Relaxed structures: W4Se7S

Biaxial strain was applied to W4Se7S in the (001) plane. Positive strain is tensile. Indices refer to the conventional cell of the ordered crystal (Cm). On the hexagonal axes of the simpler crystal in which Se and S aren't told apart, (001) is of the type {10-11}. The atoms and the rest of the lattice relaxed, so that the only stress is the imposed one.

W4Se7S (Cm), -1% biaxial strain in the (001) plane, relaxed in PBE+D3(BJ) (VASP):
{"group": "Cm", "cell": {"a": 25.81, "b": 3.232, "c": 5.665, "beta": 102.29}, "sites": [["S", "2a", 0.1873, 0, 0.5194], ["Se", "2a", 0.0585, 0, 0.3937], ["Se", "2a", 0.0598, 0.5, 0.8962], ["Se", "2a", 0.1936, 0.5, 0.0259], ["Se", "2a", 0.3072, 0.5, 0.476], ["Se", "2a", 0.3075, 0, 0.9746], ["Se", "2a", 0.4417, 0, 0.1059], ["Se", "2a", 0.4419, 0.5, 0.606], ["W", "2a", 0.1266, 0, 0.7895], ["W", "2a", 0.1267, 0.5, 0.2965], ["W", "2a", 0.3745, 0.5, 0.2085], ["W", "2a", 0.3747, 0, 0.7078]]}

W4Se7S (Cm), -2% biaxial strain in the (001) plane, relaxed in PBE+D3(BJ) (VASP):
{"group": "Cm", "cell": {"a": 25.55, "b": 3.199, "c": 5.679, "beta": 102.12}, "sites": [["S", "2a", 0.312, 0.5, 0.4805], ["Se", "2a", 0.0574, 0, 0.3956], ["Se", "2a", 0.0576, 0.5, 0.8957], ["Se", "2a", 0.1932, 0.5, 0.0254], ["Se", "2a", 0.1936, 0, 0.5239], ["Se", "2a", 0.3057, 0, 0.9742], ["Se", "2a", 0.4409, 0, 0.1023], ["Se", "2a", 0.4421, 0.5, 0.6048], ["W", "2a", 0.1254, 0.5, 0.2922], ["W", "2a", 0.1255, 0, 0.7913], ["W", "2a", 0.3733, 0, 0.7035], ["W", "2a", 0.3734, 0.5, 0.2106]]}

W4Se7S (Cm), -3% biaxial strain in the (001) plane, relaxed in PBE+D3(BJ) (VASP):
{"group": "Cm", "cell": {"a": 25.289, "b": 3.167, "c": 5.694, "beta": 101.99}, "sites": [["S", "2a", 0.1888, 0, 0.5196], ["Se", "2a", 0.0572, 0, 0.3964], ["Se", "2a", 0.0584, 0.5, 0.8988], ["Se", "2a", 0.195, 0.5, 0.0257], ["Se", "2a", 0.3057, 0.5, 0.4762], ["Se", "2a", 0.3061, 0, 0.9745], ["Se", "2a", 0.4431, 0, 0.1031], ["Se", "2a", 0.4433, 0.5, 0.6033], ["W", "2a", 0.1266, 0, 0.789], ["W", "2a", 0.1267, 0.5, 0.2963], ["W", "2a", 0.3745, 0.5, 0.2091], ["W", "2a", 0.3746, 0, 0.708]]}

W4Se7S (Cm), -3% biaxial strain in the (001) plane, other dimensions held, relaxed in PBE+D3(BJ) (VASP):
{"group": "Cm", "cell": {"a": 25.289, "b": 3.167, "c": 5.644, "beta": 102.14}, "sites": [["S", "2a", 0.189, 0, 0.5207], ["Se", "2a", 0.057, 0, 0.3948], ["Se", "2a", 0.0582, 0.5, 0.8972], ["Se", "2a", 0.1952, 0.5, 0.0269], ["Se", "2a", 0.3054, 0.5, 0.4751], ["Se", "2a", 0.3058, 0, 0.9732], ["Se", "2a", 0.4433, 0, 0.1048], ["Se", "2a", 0.4435, 0.5, 0.6049], ["W", "2a", 0.1266, 0, 0.7895], ["W", "2a", 0.1268, 0.5, 0.2964], ["W", "2a", 0.3745, 0.5, 0.2088], ["W", "2a", 0.3746, 0, 0.7077]]}
